Ca2AsP5 (Cm)

This crystal was modelled from CaAs3 (P-1) by replacing 83.3% of the As by P in an ordered pattern.

r2SCAN: meta-GGA DFT (VASP), gave the structure
PBEsol: plane-wave DFT (VASP), relaxed for itself
PET-OMAD-S: machine-learned potential, relaxed for itself

Computing times, on virtual CPUs of a shared server
Method | k-points | One run
r2SCAN (VASP) | 6×7×6 | not given
r2SCAN (GPAW) | 6×7×6 | 3.6 min on 8 CPUs
PBEsol (VASP) | 6×7×6 | not given
TPSS (VASP) | 6×7×6 | not given
PET-OMAD-S | n/a | under 1 s on 1 CPU
One run is the wall time to compute the 8-atom cell from scratch, at fixed geometry with those k-points, plus any analysis of its bands, orbitals and charges, which differs between methods.

The density of states is a broadened average over interpolated bands, and can be 20% or more from the value at the Fermi level itself. The formation energy's elemental references include orthorhombic P.

{"space_group": "Cm (No. 8)", "abc_angstrom": [8.746, 7.307, 5.655], "angles": [90, 112.92, 90], "sites": [["Ca", "2a", 0.6623, 0, 0.3586], ["Ca", "2a", 0.3433, 0, 0.6513], ["As", "2a", 0.0022, 0, 0.2078], ["P", "2a", 0.0033, 0, 0.7893], ["P", "4b", 0.1423, 0.252, 0.8087], ["P", "4b", 0.3522, 0.2363, 0.1878]]}

Property | Method and value
Formation energy (eV/atom) | r2SCAN gives −0.711, PBEsol gives −0.639, PET-OMAD-S gives −0.645
Volume per atom (Å³) | r2SCAN gives 20.80, PBEsol gives 19.76, PET-OMAD-S gives 19.76
Bulk modulus (GPa) | PET-OMAD-S gives 51
Density of states within 0.4 eV of E_F (states/eV per atom) | r2SCAN gives 0.04, PBEsol gives 0.10

It has no band gap in r2SCAN, and the states at the Fermi level are mainly P p.

At 0 K, PET-OMAD-S finds no imaginary vibration in a supercell of 64 atoms. Its r2SCAN energy of mixing from CaAs3 and CaP3 in the C2/m structure is +25 meV/atom.